Relaxed structures: Ga7P3AsSb3

One point defect at a time was put into Ga7P3AsSb3: P vacancy (site 1 of 3); Ga vacancy (site 2 of 7). The perfect cell has 42 atoms. Its lattice was held, and the atoms relaxed.

Ga7P3AsSb3 (P1), relaxed in r2SCAN:
42
Lattice="0.0002 -7.079 0.0005 -6.1307 -3.5393 -0.0005 -0.0028 2.3613 -23.3921" pbc="T T T"
Ga -4.09 -4.718 -23.382
Ga -0.003 -4.718 -23.382
Ga -2.046 -1.178 -23.382
P -4.09 -4.718 -21.027
P -0.002 -4.718 -21.027
P -2.046 -1.179 -21.027
Ga -4.09 -7.078 -20.328
Ga -2.046 -3.538 -20.328
Ga -0.003 0.001 -20.328
Sb -4.089 -7.078 -17.67
Sb -2.045 -3.538 -17.67
Sb -0.002 0.001 -17.67
Ga -2.045 -5.898 -16.658
Ga -4.089 -2.358 -16.658
Ga -0.002 -2.359 -16.658
Sb -2.045 -5.898 -14.032
Sb -4.089 -2.359 -14.033
Sb -0.001 -2.359 -14.032
Ga -4.088 -4.718 -13.016
Ga -0.001 -4.719 -13.016
Ga -2.045 -1.179 -13.016
As -4.088 -4.718 -10.578
As -0.001 -4.718 -10.577
As -2.045 -1.178 -10.578
Ga -4.088 -7.077 -9.784
Ga -2.045 -3.538 -9.784
Ga -0.001 0.001 -9.784
P -4.088 -7.078 -7.421
P -2.044 -3.539 -7.421
P -0.001 0 -7.421
Ga -2.044 -5.899 -6.711
Ga -4.088 -2.359 -6.712
Ga -0.001 -2.359 -6.711
P -2.044 -5.899 -4.344
P -4.088 -2.359 -4.344
P -0.001 -2.359 -4.344
Ga -4.088 -4.719 -3.644
Ga 0 -4.719 -3.643
Ga -2.044 -1.18 -3.644
Sb -4.087 -4.719 -0.997
Sb 0 -4.72 -0.997
Sb -2.044 -1.18 -0.997

Ga7P3AsSb3 (started in P1), relaxed in PBEsol (doubtful: it relaxed to a cell whose proportions differ from the given one's by over 8%):
{"group": "Cm", "cell": {"a": 7.059, "b": 4.076, "c": 23.438, "beta": 95.76}, "sites": [["As", "2a", 0.183, 0, 0.5484], ["Ga", "2a", 0.0001, 0, 0.0003], ["Ga", "2a", 0.071, 0.5, 0.713], ["Ga", "2a", 0.148, 0, 0.4441], ["Ga", "2a", 0.2101, 0.5, 0.1304], ["Ga", "2a", 0.2812, 0, 0.8437], ["Ga", "2a", 0.3609, 0.5, 0.5823], ["Ga", "2a", 0.4293, 0, 0.2879], ["P", "2a", 0.0336, 0, 0.1011], ["P", "2a", 0.1048, 0.5, 0.8144], ["P", "2a", 0.3944, 0.5, 0.6834], ["Sb", "2a", 0.248, 0.5, 0.2441], ["Sb", "2a", 0.319, 0, 0.9569], ["Sb", "2a", 0.4666, 0, 0.4]]}

A neutral P vacancy (site 1 of 3) in Ga7P3AsSb3 (P1), 42-atom cell, relaxed in r2SCAN:
41
Lattice="0.0002 -7.079 0.0005 -6.1307 -3.5393 -0.0005 -0.0028 2.3613 -23.3921" pbc="T T T"
P -6.078 -8.239 -21.075
P -4.049 -4.694 -21.114
P -1.988 -1.18 -21.119
Ga -4.034 -7.063 -20.382
Ga -6.089 -3.531 -20.373
Ga -2.007 -3.524 -20.372
Sb -4.073 -7.081 -17.697
Sb -6.125 -3.541 -17.694
Sb -2.042 -3.543 -17.692
Ga -6.126 -5.905 -16.667
Ga -2.039 -5.903 -16.653
Ga -4.087 -2.363 -16.651
Sb -2.077 -5.922 -14.015
Sb -4.128 -2.383 -14.004
Sb -0.034 -2.381 -14.024
Ga -4.125 -4.752 -12.96
Ga -0.046 -4.734 -12.957
Ga -2.081 -1.205 -12.966
As -4.15 -4.777 -10.514
As -0.087 -4.737 -10.511
As -2.1 -1.209 -10.52
Ga -4.158 -7.156 -9.674
Ga -2.152 -3.554 -9.666
Ga -0.042 -0.019 -9.727
P -0.116 -0.059 -7.37
P -4.2 -7.183 -7.306
P -2.201 -3.572 -7.295
Ga -2.154 -5.971 -6.713
Ga -0.121 -2.409 -6.716
Ga -4.352 -2.488 -6.217
P -6.059 -5.916 -4.372
P -2.018 -5.844 -4.368
Ga -5.923 -8.352 -4.02
Ga -4.061 -4.509 -3.994
Ga -1.526 -0.889 -3.527
Sb -6.019 -8.264 -1.24
Sb -4.022 -4.656 -1.225
Sb -1.969 -1.155 -0.98
Ga -4.067 -7.006 -0.105
Ga -1.947 -3.59 -0.113
Ga -5.991 -3.475 -0.041

A neutral P vacancy (site 1 of 3) in Ga7P3AsSb3 (P1), 42-atom cell, relaxed in PBEsol (doubtful: it relaxed to a cell whose proportions differ from the given one's by over 8%):
41
Lattice="0 -7.0591 0.0001 -6.1134 -3.5296 -0.0001 -0.0006 2.3534 -23.3197" pbc="T T T"
P -4.039 -4.678 -21.054
P -1.983 -1.176 -21.056
P -6.062 -8.215 -21.01
Ga -4.022 -7.041 -20.329
Ga -6.072 -3.52 -20.317
Ga -2.003 -3.514 -20.315
Sb -4.061 -7.062 -17.652
Sb -6.109 -3.531 -17.646
Sb -2.039 -3.534 -17.644
Ga -6.108 -5.891 -16.617
Ga -2.034 -5.887 -16.6
Ga -4.077 -2.356 -16.596
Sb -2.071 -5.908 -13.97
Sb -4.118 -2.381 -13.957
Sb -0.034 -2.378 -13.983
Ga -4.114 -4.744 -12.911
Ga -0.047 -4.723 -12.908
Ga -2.074 -1.206 -12.918
As -4.137 -4.77 -10.468
As -0.088 -4.726 -10.465
As -2.091 -1.208 -10.475
Ga -0.039 -0.023 -9.683
Ga -4.144 -7.142 -9.63
Ga -2.146 -3.547 -9.625
P -4.186 -7.175 -7.265
P -2.197 -3.565 -7.258
P -0.11 -0.062 -7.329
Ga -2.148 -5.958 -6.677
Ga -0.119 -2.409 -6.679
Ga -4.318 -2.485 -6.206
P -6.022 -5.908 -4.34
P -2.009 -5.803 -4.336
Ga -5.871 -8.356 -4.036
Ga -4.054 -4.449 -4.023
Ga -1.529 -0.891 -3.533
Sb -6.006 -8.238 -1.264
Sb -4.014 -4.635 -1.255
Sb -1.967 -1.149 -0.983
Ga -4.069 -6.978 -0.112
Ga -1.949 -3.586 -0.116
Ga -5.976 -3.461 -0.044

A neutral Ga vacancy (site 2 of 7) in Ga7P3AsSb3 (P1), 42-atom cell, spin-polarized, relaxed in r2SCAN:
41
Lattice="0.0002 -7.079 0.0005 -6.1307 -3.5393 -0.0005 -0.0028 2.3613 -23.3921" pbc="T T T"
P -4.058 -4.735 -21.045
P -0.033 -4.735 -21.044
P -2.046 -1.144 -21.045
Ga -4.088 -7.076 -20.332
Ga -2.046 -3.539 -20.33
Ga -0.004 0.002 -20.332
Sb -4.104 -7.086 -17.65
Sb -6.118 -3.547 -17.651
Sb -2.045 -3.52 -17.649
Ga -2.045 -5.898 -16.657
Ga -4.089 -2.358 -16.61
Ga -0.002 -2.358 -16.609
Sb -2.045 -5.898 -14.009
Sb -4.089 -2.359 -13.979
Sb -0.001 -2.359 -13.979
Ga -4.082 -4.722 -12.961
Ga -0.008 -4.722 -12.961
Ga -2.045 -1.172 -12.962
As -4.087 -4.719 -10.514
As -0.003 -4.719 -10.514
As -2.045 -1.176 -10.514
Ga -4.089 -7.078 -9.716
Ga -2.045 -3.538 -9.717
Ga -0.001 0.001 -9.717
P -4.091 -7.077 -7.342
P -6.129 -3.538 -7.343
P -2.044 -3.541 -7.343
Ga -2.044 -5.909 -6.638
Ga -4.079 -2.354 -6.638
Ga -0.01 -2.354 -6.638
P -6.083 -5.927 -4.267
P -2.044 -5.843 -4.266
P -4.136 -2.388 -4.267
Ga -4.088 -4.72 -3.436
Ga 0 -4.72 -3.435
Sb -2.044 -1.181 -3.131
Sb -6.123 -8.257 -0.799
Sb -4.094 -4.72 -0.799
Ga -3.588 -7.359 -0.035
Ga -0.497 -7.356 -0.035
Ga -2.045 -2.981 -0.038

A neutral Ga vacancy (site 2 of 7) in Ga7P3AsSb3 (P1), 42-atom cell, spin-polarized, relaxed in PBEsol (doubtful: it relaxed to a cell whose proportions differ from the given one's by over 8%):
41
Lattice="0 -7.0591 0.0001 -6.1134 -3.5296 -0.0001 -0.0006 2.3534 -23.3197" pbc="T T T"
P -4.044 -4.724 -21.018
P -0.033 -4.724 -21.018
P -2.038 -1.139 -21.019
Ga -4.076 -7.058 -20.308
Ga -2.038 -3.529 -20.306
Ga -0.001 0.001 -20.307
Sb -4.095 -7.069 -17.627
Sb -6.095 -3.54 -17.627
Sb -2.038 -3.507 -17.626
Ga -2.038 -5.883 -16.629
Ga -4.076 -2.352 -16.567
Ga -0.001 -2.352 -16.566
Sb -2.038 -5.883 -13.984
Sb -4.075 -2.353 -13.942
Sb -0.001 -2.353 -13.942
Ga -4.067 -4.711 -12.915
Ga -0.009 -4.711 -12.915
Ga -2.038 -1.166 -12.914
As -4.073 -4.707 -10.47
As -0.002 -4.707 -10.469
As -2.038 -1.173 -10.467
Ga -4.077 -7.059 -9.666
Ga -6.112 -3.529 -9.666
Ga -2.038 -3.529 -9.666
P -4.081 -7.057 -7.293
P -6.108 -3.527 -7.293
P -2.038 -3.534 -7.294
Ga -2.038 -5.898 -6.589
Ga -4.062 -2.346 -6.589
Ga -0.013 -2.346 -6.588
P -6.068 -5.91 -4.22
P -2.038 -5.832 -4.219
P -4.121 -2.381 -4.22
Ga -4.076 -4.708 -3.413
Ga 0 -4.708 -3.413
Sb -2.038 -1.181 -3.037
Sb -6.107 -8.235 -0.784
Sb -4.082 -4.705 -0.784
Ga -3.556 -7.351 -0.076
Ga -2.037 -2.938 -0.08
Ga -0.521 -0.292 -0.076
